Relaxed structures: HfVO4

Biaxial strain was applied to HfVO4 in the (001) plane. Positive strain is tensile. Indices refer to the conventional cell of the ordered crystal (Cmmm). On the tetragonal axes of the simpler crystal in which V and Hf aren't told apart, (001) is of the type {001}. The atoms and the rest of the lattice relaxed, so that the only stress is the imposed one.

HfVO4 (Cmmm), -3% biaxial strain in the (001) plane, spin-polarized, relaxed in PBEsol (VASP):
{"group": "Cmmm", "cell": {"a": 6.331, "b": 6.392, "c": 3.161}, "sites": [["Hf", "2a", 0, 0, 0], ["O", "4h", 0.2067, 0, 0.5], ["O", "4i", 0, 0.3167, 0], ["V", "2c", 0, 0.5, 0.5]]}

HfVO4 (Cmmm), -1.5% biaxial strain in the (001) plane, spin-polarized, relaxed in PBEsol (VASP):
{"group": "Cmmm", "cell": {"a": 6.429, "b": 6.49, "c": 3.119}, "sites": [["Hf", "2a", 0, 0, 0], ["O", "4h", 0.2071, 0, 0.5], ["O", "4i", 0, 0.3161, 0], ["V", "2c", 0, 0.5, 0.5]]}

HfVO4 (Cmmm), +1.5% biaxial strain in the (001) plane, spin-polarized, relaxed in PBEsol (VASP):
{"group": "Cmmm", "cell": {"a": 6.625, "b": 6.688, "c": 3.044}, "sites": [["Hf", "2a", 0, 0, 0], ["O", "4h", 0.2069, 0, 0.5], ["O", "4i", 0, 0.3159, 0], ["V", "2c", 0, 0.5, 0.5]]}

HfVO4 (Cmmm), +3% biaxial strain in the (001) plane, spin-polarized, relaxed in PBEsol (VASP):
{"group": "Cmmm", "cell": {"a": 6.722, "b": 6.787, "c": 3.008}, "sites": [["Hf", "2a", 0, 0, 0], ["O", "4h", 0.2063, 0, 0.5], ["O", "4i", 0, 0.3159, 0], ["V", "2c", 0, 0.5, 0.5]]}

HfVO4 (Cmmm), +3% biaxial strain in the (001) plane, other dimensions held, spin-polarized, relaxed in PBEsol (VASP):
{"group": "Cmmm", "cell": {"a": 6.722, "b": 6.787, "c": 3.081}, "sites": [["Hf", "2a", 0, 0, 0], ["O", "4h", 0.2048, 0, 0.5], ["O", "4i", 0, 0.3173, 0], ["V", "2c", 0, 0.5, 0.5]]}
